Trigonal Sn3GeI8 from first principles

Sn3GeI8 was derived from GeI2 (P-3m1) by replacing 75% of the Ge by Sn in an ordered pattern.

How was it computed?
Our DFT code relaxed the cell in rVV10, with our DFT code's soft PAW datasets, plane waves to 420 eV, Gaussian smearing of 0.02 eV. That geometry also served for GLLB-SC (GPAW).

Computing times, on virtual CPUs of a shared Intel Xeon (Granite Rapids) server
Method | k-points | One run
rVV10 (our DFT code) | 4×4×4 | 3.4 min on 1 CPU
GLLB-SC (GPAW) | 4×4×4 | not given
One run is the wall time to compute the 12-atom cell from scratch, at fixed geometry with those k-points, plus any analysis of its bands, orbitals and charges, which differs between methods.

Spin-orbit coupling is left out of the properties listed below, though the crystal holds I. The formation energy's elemental references include the I2 molecule. The geometry comes from the rVV10 functional, which tends to make lattice constants too large, by up to about 3%.

Where are the atoms?
The crystal is trigonal (R-3m). Its primitive cell in fractional coordinates:
a, b, c = 8.703, 8.703, 8.703 Å; α, β, γ = 118.11°, 61.89°, 118.11°
Ge 0 0 0
Sn 0 0.5 0.5
Sn 0.5 0 0.5
Sn 0.5 0.5 0
I 0.2423 0.7577 0.2423
I 0.2307 0.2478 0.7522
I 0.7522 0.7693 0.7522
I 0.7522 0.2478 0.2307
I 0.2478 0.7522 0.7693
I 0.2478 0.2307 0.2478
I 0.7693 0.7522 0.2478
I 0.7577 0.2423 0.7577

What does the calculation predict?
Property | Method and value
Band gap (eV) | rVV10 gives 1.55, GLLB-SC gives 2.74
Formation energy (eV/atom) | rVV10 gives −0.837
Volume per atom (Å³) | rVV10 gives 40.48
Bulk modulus (GPa) | rVV10 gives 17

In rVV10 the gap is direct in this ordered cell; the valence edge is mainly I p; the conduction edge is mainly Sn p and Ge p. Local-orbital LDA in the program CP2K disagrees on the volume per atom, giving 37.55 Å³.

What is known of its stability?
At 0 K, rVV10 finds no imaginary vibration at the zone centre. Its rVV10 energy of mixing from GeI2 and SnI2 in the R-3m structure is +5 meV/atom.